Relaxed structures: Ga4N3As

Biaxial strain was applied to Ga4N3As in the (10-10) plane. Positive strain is tensile. Indices refer to the conventional cell of the ordered crystal (P3m1). The atoms and the rest of the lattice relaxed, so that the only stress is the imposed one.

Ga4N3As (P3m1), relaxed in r2SCAN+D3(BJ)-ATM:
{"group": "P3m1", "cell": {"a": 3.35, "c": 11.25}, "sites": [["As", "1b", "1/3", "2/3", 0.1808], ["Ga", "1b", "1/3", "2/3", 0.514], ["Ga", "1b", "1/3", "2/3", 0.9624], ["Ga", "1c", "2/3", "1/3", 0.2907], ["Ga", "1c", "2/3", "1/3", 0.7384], ["N", "1b", "1/3", "2/3", 0.6878], ["N", "1c", "2/3", "1/3", 0.4629], ["N", "1c", "2/3", "1/3", 0.913]]}

Ga4N3As (P3m1), -1.5% biaxial strain in the (10-10) plane, relaxed in r2SCAN:
{"group": "Cm", "cell": {"a": 5.89, "b": 3.309, "c": 11.11, "beta": 90.1}, "sites": [["As", "2a", 0.3381, 0, 0.8192], ["Ga", "2a", 0.1648, 0.5, 0.7102], ["Ga", "2a", 0.1662, 0.5, 0.2619], ["Ga", "2a", 0.3321, 0, 0.0377], ["Ga", "2a", 0.3343, 0, 0.4866], ["N", "2a", 0.1636, 0.5, 0.0863], ["N", "2a", 0.1656, 0.5, 0.5366], ["N", "2a", 0.3354, 0, 0.3115]]}

Ga4N3As (P3m1), -1.5% biaxial strain in the (10-10) plane, relaxed in PBEsol:
{"group": "Cm", "cell": {"a": 5.862, "b": 3.289, "c": 11.204, "beta": 90.14}, "sites": [["As", "2a", 0.3393, 0, 0.8207], ["Ga", "2a", 0.1657, 0.5, 0.708], ["Ga", "2a", 0.1657, 0.5, 0.2619], ["Ga", "2a", 0.3315, 0, 0.039], ["Ga", "2a", 0.3344, 0, 0.4857], ["N", "2a", 0.1627, 0.5, 0.0869], ["N", "2a", 0.1654, 0.5, 0.5361], ["N", "2a", 0.3353, 0, 0.3117]]}

Ga4N3As (P3m1), -1.5% biaxial strain in the (10-10) plane, relaxed in r2SCAN+D3(BJ)-ATM:
{"group": "Cm", "cell": {"a": 5.873, "b": 3.3, "c": 11.081, "beta": 90.11}, "sites": [["As", "2a", 0.3382, 0, 0.8195], ["Ga", "2a", 0.165, 0.5, 0.7102], ["Ga", "2a", 0.1661, 0.5, 0.262], ["Ga", "2a", 0.332, 0, 0.0377], ["Ga", "2a", 0.3344, 0, 0.4866], ["N", "2a", 0.1634, 0.5, 0.0862], ["N", "2a", 0.1656, 0.5, 0.5365], ["N", "2a", 0.3354, 0, 0.3114]]}

Ga4N3As (P3m1), +1.5% biaxial strain in the (10-10) plane, relaxed in r2SCAN:
{"group": "Cm", "cell": {"a": 5.754, "b": 3.41, "c": 11.448, "beta": 90.04}, "sites": [["As", "2a", 0.1712, 0.5, 0.8184], ["Ga", "2a", 0.1661, 0.5, 0.0382], ["Ga", "2a", 0.1672, 0.5, 0.4853], ["Ga", "2a", 0.331, 0, 0.7082], ["Ga", "2a", 0.3331, 0, 0.2615], ["N", "2a", 0.1686, 0.5, 0.313], ["N", "2a", 0.3309, 0, 0.088], ["N", "2a", 0.3319, 0, 0.5375]]}

Ga4N3As (P3m1), +1.5% biaxial strain in the (10-10) plane, relaxed in PBEsol:
{"group": "Cm", "cell": {"a": 5.726, "b": 3.39, "c": 11.546, "beta": 90.12}, "sites": [["As", "2a", 0.3283, 0, 0.1802], ["Ga", "2a", 0.1674, 0.5, 0.7383], ["Ga", "2a", 0.1674, 0.5, 0.2944], ["Ga", "2a", 0.3325, 0, 0.5157], ["Ga", "2a", 0.3348, 0, 0.96], ["N", "2a", 0.1678, 0.5, 0.4635], ["N", "2a", 0.1701, 0.5, 0.911], ["N", "2a", 0.3316, 0, 0.6869]]}

Ga4N3As (P3m1), +1.5% biaxial strain in the (10-10) plane, relaxed in r2SCAN+D3(BJ)-ATM:
{"group": "Cm", "cell": {"a": 5.737, "b": 3.401, "c": 11.419, "beta": 90.06}, "sites": [["As", "2a", 0.1713, 0.5, 0.8187], ["Ga", "2a", 0.1659, 0.5, 0.038], ["Ga", "2a", 0.1674, 0.5, 0.4853], ["Ga", "2a", 0.3311, 0, 0.7083], ["Ga", "2a", 0.333, 0, 0.2614], ["N", "2a", 0.1687, 0.5, 0.3129], ["N", "2a", 0.3307, 0, 0.0878], ["N", "2a", 0.332, 0, 0.5375]]}

Ga4N3As (P3m1), +3% biaxial strain in the (10-10) plane, relaxed in r2SCAN:
{"group": "Cm", "cell": {"a": 5.704, "b": 3.46, "c": 11.617, "beta": 90.1}, "sites": [["As", "2a", 0.175, 0.5, 0.8174], ["Ga", "2a", 0.1653, 0.5, 0.0389], ["Ga", "2a", 0.1675, 0.5, 0.4847], ["Ga", "2a", 0.3298, 0, 0.7071], ["Ga", "2a", 0.3329, 0, 0.2616], ["N", "2a", 0.1702, 0.5, 0.3136], ["N", "2a", 0.3286, 0, 0.089], ["N", "2a", 0.3307, 0, 0.5376]]}

Ga4N3As (P3m1), +3% biaxial strain in the (10-10) plane, relaxed in PBEsol:
{"group": "Cm", "cell": {"a": 5.67, "b": 3.44, "c": 11.716, "beta": 90.22}, "sites": [["As", "2a", 0.1763, 0.5, 0.8187], ["Ga", "2a", 0.1641, 0.5, 0.0409], ["Ga", "2a", 0.168, 0.5, 0.4837], ["Ga", "2a", 0.3314, 0, 0.7043], ["Ga", "2a", 0.3322, 0, 0.262], ["N", "2a", 0.1701, 0.5, 0.3138], ["N", "2a", 0.327, 0, 0.0903], ["N", "2a", 0.331, 0, 0.5363]]}

Ga4N3As (P3m1), +3% biaxial strain in the (10-10) plane, relaxed in r2SCAN+D3(BJ)-ATM:
{"group": "Cm", "cell": {"a": 5.686, "b": 3.451, "c": 11.587, "beta": 90.12}, "sites": [["As", "2a", 0.1752, 0.5, 0.8178], ["Ga", "2a", 0.1651, 0.5, 0.0387], ["Ga", "2a", 0.1677, 0.5, 0.4848], ["Ga", "2a", 0.3299, 0, 0.7072], ["Ga", "2a", 0.3328, 0, 0.2615], ["N", "2a", 0.1703, 0.5, 0.3136], ["N", "2a", 0.3282, 0, 0.0888], ["N", "2a", 0.3308, 0, 0.5376]]}

Ga4N3As (P3m1), +3% biaxial strain in the (10-10) plane, other dimensions held, relaxed in r2SCAN:
{"group": "Cm", "cell": {"a": 5.819, "b": 3.46, "c": 11.617, "beta": 90.0}, "sites": [["As", "2a", 0.3286, 0, 0.8165], ["Ga", "2a", 0.1665, 0.5, 0.2618], ["Ga", "2a", 0.1693, 0.5, 0.7076], ["Ga", "2a", 0.3333, 0, 0.485], ["Ga", "2a", 0.3338, 0, 0.0391], ["N", "2a", 0.1683, 0.5, 0.5376], ["N", "2a", 0.1687, 0.5, 0.0889], ["N", "2a", 0.3314, 0, 0.3135]]}

Ga4N3As (P3m1), +3% biaxial strain in the (10-10) plane, other dimensions held, relaxed in PBEsol:
{"group": "Cm", "cell": {"a": 5.784, "b": 3.44, "c": 11.716, "beta": 90.0}, "sites": [["As", "2a", 0.329, 0, 0.8175], ["Ga", "2a", 0.1668, 0.5, 0.2622], ["Ga", "2a", 0.1683, 0.5, 0.7047], ["Ga", "2a", 0.3329, 0, 0.484], ["Ga", "2a", 0.3341, 0, 0.0413], ["N", "2a", 0.1681, 0.5, 0.5364], ["N", "2a", 0.1694, 0.5, 0.0901], ["N", "2a", 0.3313, 0, 0.3137]]}

Ga4N3As (P3m1), +3% biaxial strain in the (10-10) plane, other dimensions held, relaxed in r2SCAN+D3(BJ)-ATM:
{"group": "Cm", "cell": {"a": 5.803, "b": 3.451, "c": 11.587, "beta": 90.0}, "sites": [["As", "2a", 0.1714, 0.5, 0.1831], ["Ga", "2a", 0.1662, 0.5, 0.9611], ["Ga", "2a", 0.1668, 0.5, 0.515], ["Ga", "2a", 0.3307, 0, 0.2923], ["Ga", "2a", 0.3334, 0, 0.7383], ["N", "2a", 0.1686, 0.5, 0.6866], ["N", "2a", 0.3311, 0, 0.9113], ["N", "2a", 0.3317, 0, 0.4624]]}
